Relaxed structures: InS

One point defect at a time was put into InS: S vacancy (site 1 of 2); In vacancy (site 2 of 2); F interstitial. The perfect cell has 28 atoms. Its lattice was held, and the atoms relaxed.

A neutral S vacancy (site 1 of 2) in InS (R3m), 28-atom cell, relaxed in PBE+D3(BJ) (VASP):
{"group": "R3", "cell": {"a": 10.262, "c": 24.092}, "sites": [["In", "3a", 0, 0, 0.4253], ["In", "3a", 0, 0, 0.5414], ["In", "9b", 0.0385, 0.8342, 0.0927], ["In", "9b", 0.0444, 0.813, 0.2107], ["In", "9b", 0.1442, 0.4275, 0.5413], ["In", "9b", 0.1466, 0.425, 0.4252], ["S", "3a", 0, 0, 0.2644], ["S", "9b", 0.0492, 0.8129, 0.9247], ["S", "9b", 0.057, 0.8084, 0.7117], ["S", "9b", 0.1435, 0.4283, 0.2573], ["S", "9b", 0.1438, 0.4185, 0.0458]]}

A neutral In vacancy (site 2 of 2) in InS (R3m), 28-atom cell, relaxed in PBE+D3(BJ) (VASP):
{"group": "R3", "cell": {"a": 10.262, "c": 24.092}, "sites": [["In", "3a", 0, 0, 0.0604], ["In", "9b", 0.0426, 0.8069, 0.6696], ["In", "9b", 0.0433, 0.8095, 0.786], ["In", "9b", 0.1492, 0.4326, 0.0021], ["In", "9b", 0.1494, 0.4314, 0.1183], ["S", "3a", 0, 0, 0.6194], ["S", "3a", 0, 0, 0.8378], ["S", "9b", 0.0522, 0.8118, 0.2839], ["S", "9b", 0.0532, 0.8132, 0.5033], ["S", "9b", 0.169, 0.4606, 0.6447], ["S", "9b", 0.1693, 0.4611, 0.8098]]}

A neutral F interstitial in InS (R3m), 28-atom cell, relaxed in PBE+D3(BJ) (VASP):
{"group": "R3", "cell": {"a": 10.262, "c": 24.092}, "sites": [["F", "3a", 0, 0, 0.9626], ["In", "3a", 0, 0, 0.5717], ["In", "3a", 0, 0, 0.6889], ["In", "9b", 0.0496, 0.8096, 0.3552], ["In", "9b", 0.0502, 0.8101, 0.2388], ["In", "9b", 0.1428, 0.4281, 0.6884], ["In", "9b", 0.1437, 0.4291, 0.5728], ["S", "3a", 0, 0, 0.1906], ["S", "3a", 0, 0, 0.4032], ["S", "9b", 0.0483, 0.809, 0.0704], ["S", "9b", 0.0484, 0.8088, 0.8572], ["S", "9b", 0.1448, 0.4295, 0.1887], ["S", "9b", 0.1456, 0.4296, 0.4056]]}
